Computed properties of V2WSi2 (P4/mbm)

The starting structure is a calculated one from the Alexandria database (agm003019076).

Method
The geometry is from r2SCAN (our DFT code, 500 eV cutoff) under symmetry constraints. Values from PBEsol (our DFT code) follow a separate relaxation.

Computing times, on virtual CPUs of a shared AMD EPYC server
Method | k-points | One run
r2SCAN (our DFT code) | 5×5×10 | 38 s on 1 CPU
PBEsol (our DFT code) | 5×5×10 | 16 s on 1 CPU
rSCAN (GPAW) | 5×5×10 | not given
rMS-RPBEl (VASP) | 5×5×10 | not given
HSE06 (our DFT code) | 5×5×10 | 55 s on 4 CPUs
HISS (our DFT code) | 5×5×10 | 59 s on 4 CPUs
PBEsol+DMFT (w2dynamics) | 12×6×6 | not given
One run is the wall time to compute the 10-atom cell from scratch, at fixed geometry with those k-points, plus any analysis of its bands, orbitals and charges, which differs between methods. DMFT's k-points and times are for primitive cells, which can have fewer atoms, and one run covers its bands and all the iterations of its loop.

The resistivity is only the part that phonons cause in a perfect, ordered crystal, by the Boltzmann equation with harmonic phonons and no thermal expansion. In tests, half of 74 compounds measured 1.1 to 2 times r2SCAN's value, or 1.2 to 2.1 times PBEsol's, in part from their defects. A quarter measured more, carbides often several times as much, and a few about a third less than was computed. Spin-orbit coupling is left out, and can matter with W: in tests with Ta, W, Re, Ir and Pt, leaving it out put the resistivity 4 to 36% low. With a mean free path under about 3 nm a real metal's resistivity begins to saturate. That is left out, and may be why PBEsol puts titanium's and vanadium's about 25% high. Vanadium's is 60% high in r2SCAN, which makes its coupling too strong. The mean over directions is the inverse of the mean conductivity, and is near a polycrystal's value.

Structure
The crystal is tetragonal (P4/mbm). Its primitive cell in fractional coordinates:
a, b, c = 6.443, 6.443, 3.22 Å; α, β, γ = 90°, 90°, 90°
Si 0.37 0.87 0.5
Si 0.63 0.13 0.5
Si 0.13 0.37 0.5
Si 0.87 0.63 0.5
V 0.1677 0.6677 0
V 0.8323 0.3323 0
V 0.3323 0.1677 0
V 0.6677 0.8323 0
W 0 0 0.5
W 0.5 0.5 0.5

Properties
Method | Formation energy (eV/atom) | Volume per atom (Å³) | Resistivity from phonons at 300 K (mean over directions), in μΩ cm | Bulk modulus (GPa)
r2SCAN | −0.404 | 13.37 | 60.6 | n/a
PBEsol | −0.437 | 13.22 | 58.7 | 224

It has no band gap in r2SCAN, and the states at the Fermi level are mainly V d and W d. It has none in HSE06 or HISS either. Dynamical mean-field theory (PBEsol+DMFT in w2dynamics; U = 4.9 eV and J = 0.64 eV on V d) describes the paramagnet at 600 K. Such results depend on U and J. The paramagnet is a Fermi liquid. It has a mass enhancement of 1.2 and no large unscreened d moment.

Stability
At 0 K, r2SCAN finds no imaginary vibration in a supercell of 160 atoms.